Relaxed structures: Ge3Si3N8

One point defect at a time was put into Ge3Si3N8: N vacancy (next to 2 Ge and 1 Si); Si-on-Ge antisite. The perfect cell has 28 atoms. Its lattice was held, and the atoms relaxed.

A neutral N vacancy (next to 2 Ge and 1 Si) in Ge3Si3N8 (P-6), 28-atom cell, relaxed in PBEsol (GPAW):
27
Lattice="0 0 -6.0126 -3.9321 -6.8106 0 -7.8642 0 0" pbc="T T T"
N -7.856 -4.554 -5.05
Ge -9.565 -5.216 -5.037
N -5.011 -4.444 -5.021
Ge -7.587 -2.745 -5.038
N -1.491 -2.067 -5.026
N -5.291 -0.245 -5.029
Ge -6.413 -5.762 -4.927
N -10.502 -4.732 -3.531
Si -4.216 -3.986 -3.531
N -3.943 -2.233 -3.531
N -6.753 -2.121 -3.531
Si -2.302 -1.721 -3.531
Si -5.315 -1.156 -3.531
Ge -6.413 -5.762 -2.134
Ge -9.565 -5.216 -2.024
N -7.856 -4.554 -2.011
N -5.011 -4.444 -2.04
Ge -7.587 -2.745 -2.023
N -1.491 -2.067 -2.035
N -5.291 -0.245 -2.032
N -6.329 -6.695 -0.524
N -10.52 -4.771 -0.524
Si -4.226 -4.007 -0.524
N -3.931 -2.274 -0.524
N -6.744 -2.109 -0.524
Si -2.319 -1.604 -0.524
Si -5.28 -1.168 -0.524
